Trigonal Sr2ZnGa from first principles

This crystal was built from Sr2CuGa (R3m) by replacing Cu by Zn.

The geometry is from r2SCAN (VASP, 500 eV cutoff) under symmetry constraints. Values from PBEsol (GPAW) and the machine-learned potential PET-OMat-S follow a separate relaxation.

Computing times, on virtual CPUs of a shared Intel Xeon server
Method | k-points | One run
r2SCAN (VASP) | 10×10×10 | not given
r2SCAN (GPAW) | 10×10×10 | 8.9 min on 6 CPUs
PBEsol (GPAW) | 10×10×10 | 2.3 min on 6 CPUs
MS-B86bl (VASP) | 10×10×10 | not given
PET-OMat-S | n/a | under 1 s on 1 CPU
One run is the wall time to compute the 4-atom cell from scratch, at fixed geometry with those k-points, plus any analysis of its bands, orbitals and charges, which differs between methods.

The Fermi velocity is from interpolated bands, which at times puts it 10 to 20% too low. The density of states is a broadened average over interpolated bands, and can be 20% or more from the value at the Fermi level itself.

data_Sr2ZnGa
_symmetry_space_group_name_H-M 'R3m'
_symmetry_Int_Tables_number 160
_cell_length_a 4.448
_cell_length_b 4.448
_cell_length_c 24.544
_cell_angle_alpha 90
_cell_angle_beta 90
_cell_angle_gamma 120
loop_
_atom_site_label
_atom_site_fract_x
_atom_site_fract_y
_atom_site_fract_z
Zn1 0 0 0.4181
Ga1 0 0 0.7519
Sr1 0 0 0.9987
Sr2 0 0 0.1712

At 0 K, PET-OMat-S finds no imaginary vibration in a supercell of 16 atoms.

Property | r2SCAN | PBEsol | PET-OMat-S
Formation energy (eV/atom) | −0.349 | −0.280 | −0.281
Volume per atom (Å³) | 35.04 | 33.59 | 34.78
Bulk modulus (GPa) | n/a | n/a | 20
Density of states at E_F (states/eV per atom) | 0.88 | 0.96 | n/a
Mean Fermi velocity (10⁵ m/s) | 3.3 | 3.2 | n/a

It has no band gap in r2SCAN, and the states at the Fermi level are mainly Ga p, Sr d and Zn p.